Relaxed structures: GaAlSb2

Biaxial strain was applied to GaAlSb2 in the (11-20) plane. Positive strain is tensile. The atoms and the rest of the lattice relaxed, so that the only stress is the imposed one.

GaAlSb2 (P3m1), -1% biaxial strain in the (11-20) plane, relaxed in PBEsol (VASP):
{"group": "Cm", "cell": {"a": 7.423, "b": 4.358, "c": 7.06, "beta": 90.0}, "sites": [["Al", "2a", 0.1669, 0.5, 0.9993], ["Ga", "2a", 0.4997, 0.5, 0.5002], ["Sb", "2a", 0.0023, 0, 0.8739], ["Sb", "2a", 0.1645, 0.5, 0.3764]]}

GaAlSb2 (P3m1), +1% biaxial strain in the (11-20) plane, relaxed in PBEsol (VASP):
{"group": "Cm", "cell": {"a": 7.573, "b": 4.303, "c": 7.203, "beta": 90.0}, "sites": [["Al", "2a", 0.3334, 0, 0.9996], ["Ga", "2a", 0.4999, 0.5, 0.4987], ["Sb", "2a", 0.0018, 0, 0.1273], ["Sb", "2a", 0.3316, 0, 0.6246]]}

GaAlSb2 (P3m1), +2% biaxial strain in the (11-20) plane, relaxed in PBEsol (VASP):
{"group": "Cm", "cell": {"a": 7.648, "b": 4.281, "c": 7.274, "beta": 90.0}, "sites": [["Al", "2a", 0.3331, 0, 0.999], ["Ga", "2a", 0.0001, 0, 0.4983], ["Sb", "2a", 0.0033, 0, 0.1279], ["Sb", "2a", 0.3302, 0, 0.625]]}

GaAlSb2 (P3m1), +2% biaxial strain in the (11-20) plane, other dimensions held, relaxed in PBEsol (VASP):
{"group": "Cm", "cell": {"a": 7.648, "b": 4.329, "c": 7.274, "beta": 90.0}, "sites": [["Al", "2a", 0.3331, 0, 0.9995], ["Ga", "2a", 0.0001, 0, 0.4986], ["Sb", "2a", 0.002, 0, 0.1274], ["Sb", "2a", 0.3314, 0, 0.6247]]}
